Relaxed structures: Zn2As2O7

Biaxial strain was applied to Zn2As2O7 in the (100) plane. Positive strain is tensile. The atoms and the rest of the lattice relaxed, so that the only stress is the imposed one.

Zn2As2O7 (C2/m), +0.5% biaxial strain in the (100) plane, relaxed in PBE (VASP):
{"group": "C2/m", "cell": {"a": 6.743, "b": 8.655, "c": 4.9, "beta": 104.88}, "sites": [["As", "4i", 0.231, 0, 0.9011], ["O", "2a", 0, 0, 0], ["O", "4i", 0.0928, 0.5, 0.7743], ["O", "8j", 0.2311, 0.1656, 0.7105], ["Zn", "4h", 0, 0.3084, 0.5]]}

Zn2As2O7 (C2/m), +1% biaxial strain in the (100) plane, relaxed in PBE (VASP):
{"group": "C2/m", "cell": {"a": 6.706, "b": 8.698, "c": 4.924, "beta": 104.88}, "sites": [["As", "4i", 0.2317, 0, 0.8999], ["O", "2a", 0, 0, 0], ["O", "4i", 0.0922, 0.5, 0.7755], ["O", "8j", 0.231, 0.165, 0.71], ["Zn", "4h", 0, 0.3089, 0.5]]}

Zn2As2O7 (C2/m), +1.5% biaxial strain in the (100) plane, relaxed in PBE (VASP):
{"group": "C2/m", "cell": {"a": 6.663, "b": 8.741, "c": 4.948, "beta": 104.77}, "sites": [["As", "4i", 0.2328, 0, 0.8987], ["O", "2a", 0, 0, 0], ["O", "4i", 0.0914, 0.5, 0.7768], ["O", "8j", 0.2311, 0.1645, 0.7095], ["Zn", "4h", 0, 0.3093, 0.5]]}

Zn2As2O7 (C2/m), +1.5% biaxial strain in the (100) plane, other dimensions held, relaxed in PBE (VASP):
{"group": "C2/m", "cell": {"a": 6.783, "b": 8.741, "c": 4.948, "beta": 105.02}, "sites": [["As", "4i", 0.2296, 0, 0.9005], ["O", "2a", 0, 0, 0], ["O", "4i", 0.0942, 0.5, 0.7763], ["O", "8j", 0.2294, 0.164, 0.7099], ["Zn", "4h", 0, 0.3093, 0.5]]}
